Relaxed structures: WMoSi4

Biaxial strain was applied to WMoSi4 in the (100) plane. Positive strain is tensile. Indices refer to the conventional cell of the ordered crystal (Cmmm). On the tetragonal axes of the simpler crystal in which Mo and W aren't told apart, (100) is of the type {110}. The atoms and the rest of the lattice relaxed, so that the only stress is the imposed one.

WMoSi4 (Cmmm), -3% biaxial strain in the (100) plane, relaxed in LDA:
{"group": "Cmmm", "cell": {"a": 4.546, "b": 7.541, "c": 4.362}, "sites": [["Mo", "2a", 0, 0, 0], ["Si", "4i", 0, 0.3339, 0], ["Si", "4j", 0, 0.1656, 0.5], ["W", "2c", 0, 0.5, 0.5]]}

WMoSi4 (Cmmm), -1.5% biaxial strain in the (100) plane, relaxed in LDA:
{"group": "Cmmm", "cell": {"a": 4.521, "b": 7.657, "c": 4.43}, "sites": [["Mo", "2a", 0, 0, 0], ["Si", "4i", 0, 0.3343, 0], ["Si", "4j", 0, 0.1653, 0.5], ["W", "2c", 0, 0.5, 0.5]]}

WMoSi4 (Cmmm), +1.5% biaxial strain in the (100) plane, relaxed in LDA:
{"group": "Cmmm", "cell": {"a": 4.474, "b": 7.891, "c": 4.565}, "sites": [["Mo", "2a", 0, 0, 0], ["Si", "4i", 0, 0.3354, 0], ["Si", "4j", 0, 0.1645, 0.5], ["W", "2c", 0, 0.5, 0.5]]}

WMoSi4 (Cmmm), +3% biaxial strain in the (100) plane, relaxed in LDA:
{"group": "Cmmm", "cell": {"a": 4.451, "b": 8.007, "c": 4.632}, "sites": [["Mo", "2a", 0, 0, 0], ["Si", "4i", 0, 0.3361, 0], ["Si", "4j", 0, 0.1639, 0.5], ["W", "2c", 0, 0.5, 0.5]]}

WMoSi4 (Cmmm), +3% biaxial strain in the (100) plane, other dimensions held, relaxed in LDA:
{"group": "Cmmm", "cell": {"a": 4.498, "b": 8.007, "c": 4.632}, "sites": [["Mo", "2a", 0, 0, 0], ["Si", "4i", 0, 0.3363, 0], ["Si", "4j", 0, 0.1637, 0.5], ["W", "2c", 0, 0.5, 0.5]]}
